NaScTe2 (I4/mcm)

This crystal was derived from NaAlTe2 (I4/mcm) by replacing Al by Sc.

The geometry is from PBEsol (VASP, 450 eV cutoff) under symmetry constraints. Values from the machine-learned potential PET-OMat-S+D3(BJ), SCAN (VASP) and PBE (Quantum ESPRESSO) follow a separate relaxation.

Computing times, on virtual CPUs of a shared server
Method | k-points | One run
PBEsol (VASP) | 5×5×5 | not given
PBE (Quantum ESPRESSO) | 5×5×5 | 2.1 min on 2 CPUs
SCAN (VASP) | 5×5×5 | not given
PET-OMat-S+D3(BJ) | n/a | under 1 s on 1 CPU
One run is the wall time to compute the 8-atom cell from scratch, at fixed geometry with those k-points, plus any analysis of its bands, orbitals and charges, which differs between methods.

A machine-learned potential finds that this structure, once disturbed, distorts and gains at least 122 meV per atom. Spin-orbit coupling is left out of the properties listed below, though the crystal holds Te.

Property | Method and value
Band gap (eV) | PBEsol gives 0.66, SCAN gives 1.24, PBE gives 0.87
Formation energy (eV/atom) | PBEsol gives −0.959, PET-OMat-S+D3(BJ) gives −0.988
Volume per atom (Å³) | PBEsol gives 29.78, PET-OMat-S+D3(BJ) gives 29.06, SCAN gives 31.63, PBE gives 31.81
Harmonic-mean electron mass (m_e) | PBEsol gives 0.617
Harmonic-mean hole mass (m_e) | PBEsol gives 0.53
Highest TO phonon at Γ (cm⁻¹) | PBEsol gives 259, PET-OMat-S+D3(BJ) gives 255

In PBEsol the gap is indirect; the valence edge is mainly Te p; the conduction edge is mainly Sc d.

At 0 K, PBEsol finds it unstable against strain.

The crystal is tetragonal (I4/mcm). Its primitive cell in POSCAR format:
NaScTe2
1.0
-4.0248 3.6763 -4.0248
4.0248 3.6763 4.0248
4.0248 -3.6763 -4.0248
Na Sc Te
2 2 4
Direct
0.75 0.75 0
0.25 0.25 0
0.25 0.75 0.5
0.75 0.25 0.5
0.1859 0.6859 0.8717
0.6859 0.8141 0.5
0.3141 0.1859 0.5
0.8141 0.3141 0.1283